Relaxed structures: Nb4Sn4S11ClSe4

A second Cl atom was put on S sites at different distances from the first, in Cl-doped NbSnS3Se. All runs used one cell of 24 atoms, in which the atoms and the lattice relaxed.

Nb4Sn4S11ClSe4 (P3m1), relaxed in PBE+D3(BJ):
{"group": "P3m1", "cell": {"a": 7.172, "c": 11.662}, "sites": [["Cl", "1a", 0, 0, 0.6052], ["Nb", "1c", "2/3", "1/3", 0.4841], ["Nb", "3d", 0.1947, 0.3894, 0.4973], ["S", "1a", 0, 0, 0.1401], ["S", "1b", "1/3", "2/3", 0.3526], ["S", "3d", 0.3311, 0.1655, 0.3819], ["S", "3d", 0.5017, 0.0034, 0.1377], ["S", "3d", 0.5029, 0.0059, 0.624], ["Se", "1b", "1/3", "2/3", 0.8663], ["Se", "3d", 0.3307, 0.1654, 0.8648], ["Sn", "1c", "2/3", "1/3", 0.0056], ["Sn", "3d", 0.1665, 0.333, 0.0096]]}

Nb2Sn2S5ClSe2 (Cm), close pair, relaxed in PBE+D3(BJ):
{"group": "Cm", "cell": {"a": 12.44, "b": 7.194, "c": 11.719, "beta": 90.16}, "sites": [["Cl", "2a", 0.1638, 0, 0.3953], ["Cl", "2a", 0.3363, 0, 0.6104], ["Nb", "2a", 0.0301, 0.5, 0.5014], ["Nb", "2a", 0.4697, 0.5, 0.505], ["Nb", "4b", 0.25, 0.3002, 0.503], ["S", "2a", 0.1652, 0.5, 0.8647], ["S", "2a", 0.1673, 0, 0.8623], ["S", "2a", 0.1693, 0.5, 0.36], ["S", "2a", 0.3304, 0.5, 0.646], ["S", "4b", 0.0836, 0.2477, 0.6217], ["S", "4b", 0.4163, 0.2479, 0.384], ["S", "4b", 0.4167, 0.247, 0.8638], ["Se", "2a", 0.3329, 0, 0.1363], ["Se", "2a", 0.3351, 0.5, 0.1338], ["Se", "4b", 0.0833, 0.2468, 0.1346], ["Sn", "2a", 0.0002, 0, 0.9897], ["Sn", "2a", 0.4999, 0, 0.9952], ["Sn", "4b", 0.25, 0.2498, 0.9927]]}

Nb2Sn2S5ClSe2 (P3m1), middle pair, relaxed in PBE+D3(BJ):
{"group": "P3m1", "cell": {"a": 7.15, "c": 11.783}, "sites": [["Cl", "1a", 0, 0, 0.6044], ["Cl", "1b", "1/3", "2/3", 0.3503], ["Nb", "1c", "2/3", "1/3", 0.4849], ["Nb", "3d", 0.1966, 0.3932, 0.4988], ["S", "1a", 0, 0, 0.1381], ["S", "3d", 0.3318, 0.1659, 0.3843], ["S", "3d", 0.5018, 0.0036, 0.1353], ["S", "3d", 0.5021, 0.0041, 0.6262], ["Se", "1b", "1/3", "2/3", 0.8662], ["Se", "3d", 0.3307, 0.1654, 0.8648], ["Sn", "1c", "2/3", "1/3", 0.0038], ["Sn", "3d", 0.1663, 0.3327, 0.0081]]}

Nb2Sn2S5ClSe2 (Cm), far pair, relaxed in PBE+D3(BJ):
{"group": "Cm", "cell": {"a": 12.457, "b": 7.192, "c": 11.63, "beta": 90.02}, "sites": [["Cl", "2a", 0.332, 0.5, 0.6055], ["Cl", "2a", 0.3378, 0, 0.144], ["Nb", "2a", 0.0276, 0, 0.4982], ["Nb", "2a", 0.4978, 0, 0.4846], ["Nb", "4b", 0.2331, 0.2056, 0.4978], ["S", "2a", 0.1638, 0, 0.3525], ["S", "2a", 0.1659, 0.5, 0.3844], ["S", "2a", 0.3326, 0.5, 0.1417], ["S", "2a", 0.3344, 0, 0.6255], ["S", "4b", 0.0798, 0.2539, 0.6262], ["S", "4b", 0.0852, 0.2576, 0.1384], ["S", "4b", 0.4144, 0.252, 0.3835], ["Se", "2a", 0.1684, 0, 0.8682], ["Se", "2a", 0.1707, 0.5, 0.8526], ["Se", "4b", 0.4178, 0.2518, 0.8661], ["Sn", "2a", 0.0016, 0, 0.0146], ["Sn", "2a", 0.0088, 0.5, 0.998], ["Sn", "4b", 0.2488, 0.2603, 0.0032]]}
